Computed properties of Y3Sc2AlN6 (Cm)

Y3Sc2AlN6 was modelled from Y3Sc2InN6 (Cm; itself made from ScN by substitution) by replacing In by Al.

Quantum ESPRESSO relaxed the cell in PBEsol, with GBRV 1.5 ultrasoft PBEsol pseudopotentials, cutoffs of 50 Ry for the orbitals and 400 Ry for the density, and Gaussian smearing of 0.02 eV. That geometry also served for r2SCAN (VASP). A copy was also relaxed with the machine-learned potential PET-MAD-S 1.6.

Computing times, on virtual CPUs of a shared server
Method | k-points | One run
PBEsol (Quantum ESPRESSO) | 7×4×7 | 4.1 min on 8 CPUs
r2SCAN (VASP) | 7×4×7 | not given
PET-MAD-S 1.6 | n/a | under 1 s on 1 CPU
One run is the wall time to compute the 12-atom cell from scratch, at fixed geometry with those k-points, plus any analysis of its bands, orbitals and charges, which differs between methods.

Band gap (eV): PBEsol gives 0.16, r2SCAN gives 0.63
Formation energy (eV/atom): PBEsol gives −1.735, PET-MAD-S 1.6 gives −1.852
Volume per atom (Å³): PBEsol gives 12.33, PET-MAD-S 1.6 gives 12.62
Bulk modulus (GPa): PET-MAD-S 1.6 gives 150

At 0 K, PET-MAD-S 1.6 finds no imaginary vibration in a supercell of 24 atoms.

Monoclinic, Cm (No. 8), with a = 16.826 Å, b = 3.248 Å, c = 5.719 Å, β = 108.8°
N 2a (0.9109, 0, 0.597), 2a (0.2595, 0, 0.233), 2a (0.5881, 0, 0.917), 2a (0.4052, 0, 0.079), 2a (0.7534, 0, 0.765), 2a (0.0866, 0, 0.428)
Sc 2a (0.3340, 0, 0.675), 2a (0.1691, 0, 0.832)
Y 2a (0.9980, 0, 0.004), 2a (0.6745, 0, 0.335), 2a (0.4949, 0, 0.499)
Al 2a (0.8258, 0, 0.135)

Y has 6 N at 2.32 to 2.40 Å; Sc has 6 N at 2.21 to 2.43 Å; Al has 6 N at 2.07 to 2.57 Å.